Relaxed structures: Sr2PtZn3Ga4

One point defect at a time was put into Sr2PtZn3Ga4: Zn vacancy (4-fold site); Pt-on-Zn antisite (5-fold site); Ga vacancy (site 1 of 3). The perfect cell has 30 atoms. Its lattice was held, and the atoms relaxed.

A neutral Zn vacancy (4-fold site) in Sr2PtZn3Ga4 (P-4m2), 30-atom cell, relaxed in r2SCAN:
{"group": "C222", "cell": {"a": 6.141, "b": 18.423, "c": 10.635}, "sites": [["Ga", "2c", 0, 0.5, 0.5], ["Ga", "2d", 0, 0, 0.5], ["Ga", "4h", 0, 0.1601, 0.5], ["Ga", "4h", 0, 0.3392, 0.5], ["Ga", "4k", 0.25, 0.25, 0.1381], ["Ga", "8l", 0.2331, 0.4178, 0.8963], ["Pt", "2a", 0, 0, 0], ["Pt", "4g", 0, 0.3256, 0], ["Sr", "4k", 0.25, 0.25, 0.7427], ["Sr", "8l", 0.2465, 0.0833, 0.2407], ["Zn", "4g", 0, 0.1751, 0], ["Zn", "4k", 0.25, 0.25, 0.3777], ["Zn", "8l", 0.2462, 0.4191, 0.6421]]}

A neutral Zn vacancy (4-fold site) in Sr2PtZn3Ga4 (P-4m2), 30-atom cell, relaxed in PBEsol:
{"group": "C222", "cell": {"a": 6.081, "b": 18.243, "c": 10.587}, "sites": [["Ga", "2c", 0, 0.5, 0.5], ["Ga", "2d", 0, 0, 0.5], ["Ga", "4h", 0, 0.1599, 0.5], ["Ga", "4h", 0, 0.3395, 0.5], ["Ga", "4k", 0.25, 0.25, 0.14], ["Ga", "8l", 0.2232, 0.4202, 0.8967], ["Pt", "2a", 0, 0, 0], ["Pt", "4g", 0, 0.3238, 0], ["Sr", "4k", 0.25, 0.25, 0.7437], ["Sr", "8l", 0.2438, 0.0836, 0.2411], ["Zn", "4g", 0, 0.1725, 0], ["Zn", "4k", 0.25, 0.25, 0.3775], ["Zn", "8l", 0.2451, 0.4193, 0.6445]]}

A neutral Pt-on-Zn antisite (5-fold site) in Sr2PtZn3Ga4 (P-4m2), 30-atom cell, relaxed in r2SCAN:
30
Lattice="4.3422 4.3422 0 -8.6845 4.3422 0 0 0 10.635" pbc="T T T"
Zn -1.987 2.174 0.005
Zn 1.987 2.168 0.005
Pt -4.342 4.342 0.027
Zn -2.171 6.513 0.003
Ga -6.528 4.342 1.311
Ga -2.157 4.342 1.311
Ga 2.171 4.342 1.289
Sr -4.357 6.529 2.591
Sr 0.015 6.498 2.591
Sr 0 2.171 2.741
Zn -6.492 4.324 3.898
Zn 2.171 4.342 3.888
Zn -2.192 4.361 3.898
Ga -2.229 2.18 5.327
Ga -4.342 4.342 5.346
Ga -0.008 4.402 5.325
Ga -6.455 6.504 5.327
Ga -4.335 8.625 5.325
Ga -2.171 6.513 5.35
Pt 0 2.171 6.555
Zn -4.364 2.196 6.804
Zn -4.32 6.488 6.804
Sr -6.511 4.333 8.028
Sr 2.171 4.342 7.962
Sr -2.173 4.351 8.028
Ga 0 2.171 9.056
Ga 0.065 6.456 9.435
Ga -4.407 6.571 9.435
Pt 0.002 0.145 10.613
Pt -0.002 4.198 10.613

A neutral Pt-on-Zn antisite (5-fold site) in Sr2PtZn3Ga4 (P-4m2), 30-atom cell, relaxed in PBEsol:
30
Lattice="4.2999 4.2999 0 -8.5997 4.2999 0 0 0 10.5866" pbc="T T T"
Zn 1.971 2.148 0.004
Zn -1.971 2.152 0.004
Pt -4.3 4.3 0.026
Zn -2.15 6.45 0
Ga -6.465 4.3 1.327
Ga -2.135 4.3 1.327
Ga 2.15 4.3 1.312
Sr 0.013 6.434 2.577
Sr -4.313 6.465 2.577
Sr 0 2.15 2.734
Zn -6.426 4.279 3.871
Zn -2.173 4.321 3.871
Zn 2.15 4.3 3.866
Ga -2.221 2.163 5.299
Ga -4.3 4.3 5.324
Ga -0.012 4.372 5.296
Ga -6.379 6.437 5.299
Ga -2.15 6.45 5.328
Ga -4.288 8.527 5.296
Pt 0 2.15 6.514
Zn -4.326 2.179 6.791
Zn -4.274 6.421 6.791
Sr 2.15 4.3 7.918
Sr -6.449 4.292 7.993
Sr -2.151 4.308 7.993
Ga 0 2.15 8.993
Ga 0.068 6.389 9.372
Ga -4.368 6.511 9.372
Pt -0.001 0.149 10.568
Pt 0.001 4.15 10.568

A neutral Ga vacancy (site 1 of 3) in Sr2PtZn3Ga4 (P-4m2), 30-atom cell, relaxed in r2SCAN:
{"group": "C222", "cell": {"a": 6.141, "b": 18.423, "c": 10.635}, "sites": [["Ga", "2d", 0, 0, 0.5], ["Ga", "4h", 0, 0.1785, 0.5], ["Ga", "4h", 0, 0.3279, 0.5], ["Ga", "4k", 0.25, 0.25, 0.1031], ["Ga", "8l", 0.2492, 0.0782, 0.8652], ["Pt", "2a", 0, 0, 0], ["Pt", "4g", 0, 0.3441, 0], ["Sr", "4k", 0.25, 0.25, 0.7656], ["Sr", "8l", 0.2489, 0.4169, 0.2569], ["Zn", "2b", 0, 0.5, 0], ["Zn", "4g", 0, 0.1531, 0], ["Zn", "4k", 0.25, 0.25, 0.3522], ["Zn", "8l", 0.2463, 0.0864, 0.6185]]}

A neutral Ga vacancy (site 1 of 3) in Sr2PtZn3Ga4 (P-4m2), 30-atom cell, relaxed in PBEsol:
{"group": "C222", "cell": {"a": 6.081, "b": 18.243, "c": 10.587}, "sites": [["Ga", "2d", 0, 0, 0.5], ["Ga", "4h", 0, 0.1773, 0.5], ["Ga", "4h", 0, 0.327, 0.5], ["Ga", "4k", 0.25, 0.25, 0.1029], ["Ga", "8l", 0.2494, 0.0778, 0.8618], ["Pt", "2a", 0, 0, 0], ["Pt", "4g", 0, 0.3458, 0], ["Sr", "4k", 0.25, 0.25, 0.7661], ["Sr", "8l", 0.2498, 0.0836, 0.2567], ["Zn", "2b", 0, 0.5, 0], ["Zn", "4g", 0, 0.1522, 0], ["Zn", "4k", 0.25, 0.25, 0.3504], ["Zn", "8l", 0.249, 0.4148, 0.6183]]}
